Cubic K2HfTeO6 from first principles

The starting structure is a calculated one from the Open Quantum Materials Database.

We optimised the atoms and lattice with plane-wave r2SCAN in our DFT code, keeping the symmetry. We then ran the hybrid HSE06 (our DFT code) on the result. For comparison we relaxed it with PBEsol (our DFT code) and the machine-learned potential SevenNet-l3i5.

Computing times, on virtual CPUs of a shared AMD EPYC server
Method | k-points | One run
r2SCAN (our DFT code) | 6×6×6 | 27 s on 1 CPU
PBEsol (our DFT code) | 6×6×6 | 14 s on 1 CPU
r2SCAN+D3(BJ) (our DFT code) | 6×6×6 | 11 s on 1 CPU
r2SCAN-L (VASP) | 6×6×6 | not given
B3PW91 (VASP) | 3×3×3 | not given
HSE06 (our DFT code) | 3×3×3 | 34 s on 1 CPU
HSE06+BSE (VASP) | 5×5×5 | not given
SevenNet-l3i5 | n/a | under 1 s on 1 CPU
One run is the wall time to compute the 10-atom cell from scratch, at fixed geometry with those k-points, plus any analysis of its bands, orbitals and charges, which differs between methods. The time of a method with +BSE in its name includes its semilocal bands and screening, but not the run whose gap it borrows.

Spin-orbit coupling is left out of the properties listed below, though the crystal holds Te.

The crystal is cubic (Fm-3m). Its primitive cell in POSCAR format:
K2HfTeO6
1.0
4.0039 2.8312 2.8312
4.0039 2.8312 -2.8312
0 5.6624 0
O K Te Hf
6 2 1 1
Direct
0.7406 0.2594 0.2594
0.2594 0.7406 0.7406
0.2594 0.7406 0.2594
0.7406 0.2594 0.7406
0.2594 0.2594 0.7406
0.7406 0.7406 0.2594
0.25 0.25 0.25
0.75 0.75 0.75
0.5 0.5 0.5
0 0 0

Hf has 6 O at 2.08 Å; Te has 6 O at 1.93 Å.

At 0 K, r2SCAN finds no imaginary vibration at the zone centre.

Property | Method and value
Band gap (eV) | r2SCAN gives 3.23, HSE06 gives 4.37, PBEsol gives 2.44
Formation energy (eV/atom) | r2SCAN gives −2.285, PBEsol gives −2.136, SevenNet-l3i5 gives −2.083
Volume per atom (Å³) | r2SCAN gives 12.84, PBEsol gives 12.84, SevenNet-l3i5 gives 13.19
Mean static permittivity | r2SCAN gives 15.8, PBEsol gives 17.4
Bulk modulus (GPa) | PBEsol gives 167, SevenNet-l3i5 gives 154
Harmonic-mean electron mass (m_e) | r2SCAN gives 0.429, PBEsol gives 0.427

In r2SCAN the gap is nearly direct; the valence edge is mainly O p; the conduction edge is mainly Te s, O p and Hf d. Excitons were added by the Bethe-Salpeter equation (HSE06+BSE, in VASP), on r2SCAN bands moved rigidly to the gap of HSE06. In tests, such excitons' binding energies lay 10 to 90% above those of published calculations. The ions are held still. In a polar crystal their screening weakens the real binding, at times severalfold if it is well under 1 eV. The equation's k-mesh and limited bands can put its refractive index 5% off, or 10% near the absorption edge. HSE06's gap is often 1 to 3 eV too narrow in a wide-gap crystal, and about 1 eV in a thin film, which puts the excitons too low by as much, and an index up to 15% too high. In HSE06+BSE, the lowest direct exciton's binding energy is 0.64 eV and the mean refractive index at 589 nm is 2.02. The binding energy counts from the smallest direct gap, and that exciton is dark or weak.